Relaxed structures: ScAl2GaO6

Shear strain was applied to ScAl2GaO6 between [1-100] and [0001]. The strain is the decrease of the right angle between them, in hundredths of a radian. Only the atoms relaxed in the strained cells.

ScAl2GaO6 (R3), relaxed in r2SCAN (VASP):
{"group": "R3", "cell": {"a": 4.953, "c": 13.517}, "sites": [["Al", "3a", 0, 0, 0.3476], ["Al", "3a", 0, 0, 0.6522], ["Ga", "3a", 0, 0, 0.1408], ["O", "9b", 0.0209, 0.6343, 0.9208], ["O", "9b", 0.0267, 0.3535, 0.4117], ["Sc", "3a", 0, 0, 0.8621]]}

ScAl2GaO6 (R3), +1.12% shear strain between [1-100] and [0001], relaxed in r2SCAN (VASP):
10
Lattice="-1.455 -4.5138 -2.4764 2.8344 -4.4897 0 -1.455 -4.5138 2.4764" pbc="T T T"
O 0.198 -5.576 -1.626
O -1.447 -7.957 -0.942
O 1.47 -7.943 -0.743
Ga -0.07 -11.615 0
Al -0.048 -8.819 0
Al -0.03 -4.701 0
Sc -0.008 -1.864 -0.002
O -1.545 -5.582 0.615
O 1.26 -5.572 1.012
O -0.159 -7.956 1.686

ScAl2GaO6 (R3), +1.12% shear strain between [1-100] and [0001], relaxed in PBEsol (VASP):
10
Lattice="-1.4564 -4.5113 -2.4789 2.8372 -4.4872 0 -1.4564 -4.5113 2.4789" pbc="T T T"
O 0.191 -5.574 -1.634
O -1.447 -7.947 -0.947
O 1.475 -7.933 -0.74
Ga -0.07 -11.618 -0.001
Al -0.048 -8.814 0
Al -0.029 -4.701 0
Sc -0.008 -1.862 -0.002
O -1.549 -5.581 0.624
O 1.27 -5.571 1.01
O -0.164 -7.947 1.69

ScAl2GaO6 (R3), +2.25% shear strain between [1-100] and [0001], relaxed in r2SCAN (VASP):
10
Lattice="-1.4804 -4.5218 -2.4764 2.8089 -4.4735 0 -1.4804 -4.5218 2.4764" pbc="T T T"
O 0.168 -5.575 -1.628
O -1.491 -7.962 -0.942
O 1.423 -7.934 -0.742
Ga -0.141 -11.616 -0.001
Al -0.095 -8.82 0
Al -0.059 -4.701 0
Sc -0.016 -1.863 -0.003
O -1.571 -5.588 0.615
O 1.228 -5.567 1.014
O -0.205 -7.961 1.687

ScAl2GaO6 (R3), +2.25% shear strain between [1-100] and [0001], relaxed in PBEsol (VASP):
10
Lattice="-1.4819 -4.5194 -2.4789 2.8118 -4.4711 0 -1.4819 -4.5194 2.4789" pbc="T T T"
O 0.161 -5.573 -1.637
O -1.492 -7.952 -0.947
O 1.428 -7.923 -0.74
Ga -0.141 -11.619 -0.001
Al -0.096 -8.814 0
Al -0.059 -4.701 0
Sc -0.015 -1.861 -0.004
O -1.574 -5.587 0.625
O 1.238 -5.567 1.013
O -0.21 -7.952 1.691

ScAl2GaO6 (R3), +3.38% shear strain between [1-100] and [0001], relaxed in r2SCAN (VASP):
10
Lattice="-1.5058 -4.5299 -2.4764 2.7835 -4.4573 0 -1.5058 -4.5299 2.4764" pbc="T T T"
O 0.138 -5.573 -1.631
O -1.536 -7.967 -0.942
O 1.376 -7.924 -0.742
Ga -0.212 -11.618 -0.002
Al -0.143 -8.82 0
Al -0.089 -4.701 0
Sc -0.024 -1.862 -0.005
O -1.596 -5.593 0.617
O 1.197 -5.562 1.017
O -0.25 -7.965 1.689

ScAl2GaO6 (R3), +3.38% shear strain between [1-100] and [0001], relaxed in PBEsol (VASP):
10
Lattice="-1.5073 -4.5275 -2.4789 2.7863 -4.4549 0 -1.5073 -4.5275 2.4789" pbc="T T T"
O 0.13 -5.571 -1.64
O -1.537 -7.957 -0.948
O 1.38 -7.914 -0.74
Ga -0.212 -11.621 -0.002
Al -0.144 -8.814 0
Al -0.088 -4.701 0
Sc -0.023 -1.859 -0.006
O -1.599 -5.592 0.626
O 1.207 -5.562 1.016
O -0.256 -7.957 1.693
